Relaxed structures: SrCa2Ga2

In SrCa2Ga2, one Sr atom in 5 was replaced by Ba, La or Ta. All runs used one cell of 25 atoms, in which the atoms and the lattice relaxed.

SrCa2Ga2 (I4/mmm), relaxed in PBEsol:
{"group": "I4/mmm", "cell": {"a": 4.835, "c": 12.855}, "sites": [["Ca", "4d", 0, 0.5, 0.25], ["Ga", "4e", 0, 0, 0.405], ["Sr", "2a", 0, 0, 0]]}

SrCa2Ga2 (I4/mmm), relaxed in r2SCAN+SOC:
{"group": "I4/mmm", "cell": {"a": 4.894, "c": 12.973}, "sites": [["Ca", "4d", 0, 0.5, 0.25], ["Ga", "4e", 0, 0, 0.4057], ["Sr", "2a", 0, 0, 0]]}

SrCa2Ga2 (I4/mmm), relaxed in HSE06:
{"group": "I4/mmm", "cell": {"a": 4.942, "c": 13.084}, "sites": [["Ca", "4d", 0, 0.5, 0.25], ["Ga", "4e", 0, 0, 0.4059], ["Sr", "2a", 0, 0, 0]]}

Ba substituting for Sr in SrCa2Ga2 (I4/mmm), 1 in 5, relaxed in r2SCAN:
{"group": "I4/m", "cell": {"a": 11.025, "c": 12.936}, "sites": [["Ba", "2a", 0, 0, 0], ["Ca", "4d", 0, 0.5, 0.25], ["Ca", "16i", 0.0999, 0.7988, 0.2503], ["Ga", "4e", 0, 0, 0.4046], ["Ga", "16i", 0.1013, 0.3038, 0.0948], ["Sr", "8h", 0.0992, 0.2998, 0.5]]}

Ba substituting for Sr in SrCa2Ga2 (I4/mmm), 1 in 5, relaxed in PBEsol:
{"group": "I4/m", "cell": {"a": 10.89, "c": 12.806}, "sites": [["Ba", "2a", 0, 0, 0], ["Ca", "4d", 0, 0.5, 0.25], ["Ca", "16i", 0.0998, 0.7992, 0.2496], ["Ga", "4e", 0, 0, 0.404], ["Ga", "16i", 0.1015, 0.3038, 0.0954], ["Sr", "8h", 0.0989, 0.2992, 0.5]]}

Ba substituting for Sr in SrCa2Ga2 (I4/mmm), 1 in 5, relaxed in r2SCAN+SOC:
{"group": "I4/m", "cell": {"a": 11.029, "c": 12.928}, "sites": [["Ba", "2a", 0, 0, 0], ["Ca", "4d", 0, 0.5, 0.25], ["Ca", "16i", 0.0998, 0.7988, 0.2503], ["Ga", "4e", 0, 0, 0.4047], ["Ga", "16i", 0.1014, 0.3038, 0.0947], ["Sr", "8h", 0.0992, 0.2996, 0.5]]}

Ba substituting for Sr in SrCa2Ga2 (I4/mmm), 1 in 5, relaxed in HSE06:
{"group": "I4/m", "cell": {"a": 11.128, "c": 13.059}, "sites": [["Ba", "2a", 0, 0, 0], ["Ca", "4d", 0, 0.5, 0.25], ["Ca", "16i", 0.0999, 0.7986, 0.2509], ["Ga", "4e", 0, 0, 0.4051], ["Ga", "16i", 0.1009, 0.3032, 0.0945], ["Sr", "8h", 0.0994, 0.3005, 0.5]]}

La substituting for Sr in SrCa2Ga2 (I4/mmm), 1 in 5, relaxed in r2SCAN:
{"group": "I4/m", "cell": {"a": 10.835, "c": 13.039}, "sites": [["Ca", "4d", 0, 0.5, 0.25], ["Ca", "16i", 0.0998, 0.8011, 0.2507], ["Ga", "4e", 0, 0, 0.4062], ["Ga", "16i", 0.0979, 0.2942, 0.0941], ["La", "2a", 0, 0, 0], ["Sr", "8h", 0.0991, 0.3031, 0.5]]}

La substituting for Sr in SrCa2Ga2 (I4/mmm), 1 in 5, relaxed in PBEsol:
{"group": "I4/m", "cell": {"a": 10.696, "c": 12.918}, "sites": [["Ca", "4d", 0, 0.5, 0.25], ["Ca", "16i", 0.0998, 0.801, 0.2509], ["Ga", "4e", 0, 0, 0.4055], ["Ga", "16i", 0.0978, 0.2936, 0.0947], ["La", "2a", 0, 0, 0], ["Sr", "8h", 0.0991, 0.3033, 0.5]]}

La substituting for Sr in SrCa2Ga2 (I4/mmm), 1 in 5, relaxed in r2SCAN+SOC:
{"group": "I4/m", "cell": {"a": 10.836, "c": 13.034}, "sites": [["Ca", "4d", 0, 0.5, 0.25], ["Ca", "16i", 0.0998, 0.8011, 0.2508], ["Ga", "4e", 0, 0, 0.4062], ["Ga", "16i", 0.0979, 0.294, 0.0941], ["La", "2a", 0, 0, 0], ["Sr", "8h", 0.099, 0.3031, 0.5]]}

La substituting for Sr in SrCa2Ga2 (I4/mmm), 1 in 5, relaxed in HSE06:
{"group": "I4/m", "cell": {"a": 10.932, "c": 13.147}, "sites": [["Ca", "4d", 0, 0.5, 0.25], ["Ca", "16i", 0.1, 0.8009, 0.2516], ["Ga", "4e", 0, 0, 0.4067], ["Ga", "16i", 0.097, 0.2921, 0.0941], ["La", "2a", 0, 0, 0], ["Sr", "8h", 0.0991, 0.304, 0.5]]}

Ta substituting for Sr in SrCa2Ga2 (I4/mmm), 1 in 5, relaxed in r2SCAN:
{"group": "I4/m", "cell": {"a": 10.277, "c": 13.696}, "sites": [["Ca", "4d", 0, 0.5, 0.25], ["Ca", "16i", 0.1048, 0.7976, 0.2733], ["Ga", "4e", 0, 0, 0.412], ["Ga", "16i", 0.0759, 0.2316, 0.0955], ["Sr", "8h", 0.1056, 0.3118, 0.5], ["Ta", "2a", 0, 0, 0]]}

Ta substituting for Sr in SrCa2Ga2 (I4/mmm), 1 in 5, relaxed in PBEsol:
{"group": "I4/m", "cell": {"a": 10.162, "c": 13.592}, "sites": [["Ca", "4d", 0, 0.5, 0.25], ["Ca", "16i", 0.1055, 0.7967, 0.277], ["Ga", "4e", 0, 0, 0.4122], ["Ga", "16i", 0.0748, 0.2281, 0.0974], ["Sr", "8h", 0.1087, 0.3145, 0.5], ["Ta", "2a", 0, 0, 0]]}

Ta substituting for Sr in SrCa2Ga2 (I4/mmm), 1 in 5, relaxed in r2SCAN+SOC:
{"group": "I4/m", "cell": {"a": 10.275, "c": 13.695}, "sites": [["Ca", "4d", 0, 0.5, 0.25], ["Ca", "16i", 0.1048, 0.7976, 0.2733], ["Ga", "4e", 0, 0, 0.4121], ["Ga", "16i", 0.0759, 0.2316, 0.0955], ["Sr", "8h", 0.1057, 0.3119, 0.5], ["Ta", "2a", 0, 0, 0]]}

Ta substituting for Sr in SrCa2Ga2 (I4/mmm), 1 in 5, relaxed in HSE06:
{"group": "I4/m", "cell": {"a": 10.402, "c": 13.851}, "sites": [["Ca", "4d", 0, 0.5, 0.25], ["Ca", "16i", 0.1056, 0.7966, 0.278], ["Ga", "4e", 0, 0, 0.4124], ["Ga", "16i", 0.0754, 0.222, 0.0971], ["Sr", "8h", 0.1109, 0.3133, 0.5], ["Ta", "2a", 0, 0, 0]]}
